Relaxed structures: Hf2ZrTiS8

In Hf2ZrTiS8 at 5 GPa, every Ti atom was replaced by Ge, Nb or Sn. Each began in the structure of Hf2ZrTiS8, and the atoms and the lattice relaxed at 5 GPa within its symmetry.

Hf2ZrGeS8 (P-42m), at 5 GPa, relaxed in LDA (VASP):
{"group": "P-42m", "cell": {"a": 5.996, "c": 6.031}, "sites": [["Ge", "1c", 0, 0, 0.5], ["Hf", "2e", 0, 0.5, 0], ["S", "4n", 0.215, 0.215, 0.7143], ["S", "4n", 0.2994, 0.2994, 0.1968], ["Zr", "1b", 0.5, 0.5, 0.5]]}

Hf2ZrNbS8 (P-42m), at 5 GPa, relaxed in LDA (VASP):
{"group": "P-42m", "cell": {"a": 6.012, "c": 6.067}, "sites": [["Hf", "2e", 0, 0.5, 0], ["Nb", "1c", 0, 0, 0.5], ["S", "4n", 0.2274, 0.2274, 0.7203], ["S", "4n", 0.2806, 0.2806, 0.2112], ["Zr", "1b", 0.5, 0.5, 0.5]]}

Hf2ZrSnS8 (P-42m), at 5 GPa, relaxed in LDA (VASP):
{"group": "P-42m", "cell": {"a": 6.065, "c": 6.108}, "sites": [["Hf", "2e", 0, 0.5, 0], ["S", "4n", 0.2267, 0.2267, 0.7257], ["S", "4n", 0.2963, 0.2963, 0.1994], ["Sn", "1c", 0, 0, 0.5], ["Zr", "1b", 0.5, 0.5, 0.5]]}
